Relaxed structures: WTi3O8

One point defect at a time was put into WTi3O8: O vacancy (site 2 of 3); O vacancy (site 3 of 3); Ti vacancy (site 1 of 2). The perfect cell has 24 atoms. Its lattice was held, and the atoms relaxed.

WTi3O8 (Cmmm), relaxed in PBEsol (Quantum ESPRESSO):
{"group": "Cmmm", "cell": {"a": 6.537, "b": 6.653, "c": 5.852}, "sites": [["O", "4g", 0.1979, 0, 0], ["O", "4h", 0.2005, 0, 0.5], ["O", "8n", 0, 0.2995, 0.2555], ["Ti", "2b", 0, 0.5, 0], ["Ti", "4k", 0, 0, 0.2442], ["W", "2c", 0, 0.5, 0.5]]}

WTi3O8 (Cmmm), relaxed in PW91 (SIESTA):
{"group": "Cmmm", "cell": {"a": 6.596, "b": 6.714, "c": 5.927}, "sites": [["O", "4g", 0.1971, 0, 0], ["O", "4h", 0.2002, 0, 0.5], ["O", "8n", 0, 0.3006, 0.2555], ["Ti", "2b", 0, 0.5, 0], ["Ti", "4k", 0, 0, 0.2444], ["W", "2c", 0, 0.5, 0.5]]}

A neutral O vacancy (site 2 of 3) in WTi3O8 (Cmmm), 24-atom cell, relaxed in PBEsol (Quantum ESPRESSO):
{"group": "Imm2", "cell": {"a": 6.653, "b": 11.704, "c": 6.537}, "sites": [["O", "2a", 0, 0, 0.2101], ["O", "2a", 0, 0, 0.8022], ["O", "2b", 0, 0.5, 0.8314], ["O", "4d", 0, 0.2378, 0.7872], ["O", "4d", 0, 0.2564, 0.1973], ["O", "8e", 0.1916, 0.3762, 0.4982], ["O", "8e", 0.2129, 0.1232, 0.5019], ["Ti", "2a", 0, 0, 0.507], ["Ti", "2b", 0, 0.5, 0.5521], ["Ti", "4d", 0, 0.1159, 0.0079], ["Ti", "4d", 0, 0.354, 0.9697], ["W", "4d", 0, 0.2381, 0.4873]]}

A neutral O vacancy (site 2 of 3) in WTi3O8 (Cmmm), 24-atom cell, relaxed in PW91 (SIESTA):
{"group": "Imm2", "cell": {"a": 6.714, "b": 11.854, "c": 6.596}, "sites": [["O", "2a", 0, 0, 0.2081], ["O", "2a", 0, 0, 0.8009], ["O", "2b", 0, 0.5, 0.835], ["O", "4d", 0, 0.2389, 0.7876], ["O", "4d", 0, 0.2555, 0.1973], ["O", "8e", 0.1909, 0.3768, 0.4985], ["O", "8e", 0.2115, 0.1239, 0.5012], ["Ti", "2a", 0, 0, 0.5056], ["Ti", "2b", 0, 0.5, 0.5544], ["Ti", "4d", 0, 0.1157, 0.0062], ["Ti", "4d", 0, 0.3538, 0.9712], ["W", "4d", 0, 0.2388, 0.4874]]}

A neutral O vacancy (site 3 of 3) in WTi3O8 (Cmmm), 24-atom cell, relaxed in PBEsol (Quantum ESPRESSO):
{"group": "Imm2", "cell": {"a": 6.653, "b": 11.704, "c": 6.537}, "sites": [["O", "2a", 0, 0, 0.8432], ["O", "2b", 0, 0.5, 0.208], ["O", "2b", 0, 0.5, 0.8009], ["O", "4d", 0, 0.2512, 0.803], ["O", "4d", 0, 0.2592, 0.2034], ["O", "8e", 0.195, 0.1163, 0.4848], ["O", "8e", 0.2073, 0.3767, 0.515], ["Ti", "4d", 0, 0.1309, 0.9941], ["Ti", "4d", 0, 0.261, 0.4997], ["Ti", "4d", 0, 0.3744, 0.0026], ["W", "2a", 0, 0, 0.438], ["W", "2b", 0, 0.5, 0.505]]}

A neutral O vacancy (site 3 of 3) in WTi3O8 (Cmmm), 24-atom cell, relaxed in PW91 (SIESTA):
{"group": "Imm2", "cell": {"a": 6.714, "b": 11.854, "c": 6.596}, "sites": [["O", "2a", 0, 0, 0.8484], ["O", "2b", 0, 0.5, 0.2082], ["O", "2b", 0, 0.5, 0.8007], ["O", "4d", 0, 0.251, 0.8036], ["O", "4d", 0, 0.2597, 0.2026], ["O", "8e", 0.1941, 0.116, 0.4834], ["O", "8e", 0.2065, 0.3765, 0.5149], ["Ti", "4d", 0, 0.1312, 0.9944], ["Ti", "4d", 0, 0.2616, 0.4995], ["Ti", "4d", 0, 0.3745, 0.0025], ["W", "2a", 0, 0, 0.4384], ["W", "2b", 0, 0.5, 0.5053]]}

A neutral Ti vacancy (site 1 of 2) in WTi3O8 (Cmmm), 24-atom cell, relaxed in PBEsol (Quantum ESPRESSO):
{"group": "Immm", "cell": {"a": 6.537, "b": 6.653, "c": 11.704}, "sites": [["O", "4e", 0.1872, 0, 0], ["O", "4f", 0.193, 0, 0.5], ["O", "8l", 0, 0.29, 0.3598], ["O", "8l", 0, 0.3077, 0.1248], ["O", "8m", 0.2033, 0, 0.2516], ["Ti", "2d", 0, 0.5, 0], ["Ti", "4i", 0, 0, 0.1144], ["Ti", "4i", 0, 0, 0.3765], ["W", "4j", 0, 0.5, 0.2622]]}

A neutral Ti vacancy (site 1 of 2) in WTi3O8 (Cmmm), 24-atom cell, relaxed in PW91 (SIESTA):
{"group": "Immm", "cell": {"a": 6.596, "b": 6.714, "c": 11.854}, "sites": [["O", "4e", 0.1868, 0, 0], ["O", "4f", 0.1917, 0, 0.5], ["O", "8l", 0, 0.2909, 0.3591], ["O", "8l", 0, 0.3086, 0.1246], ["O", "8m", 0.2031, 0, 0.2514], ["Ti", "2d", 0, 0.5, 0], ["Ti", "4i", 0, 0, 0.1141], ["Ti", "4i", 0, 0, 0.3763], ["W", "4j", 0, 0.5, 0.262]]}
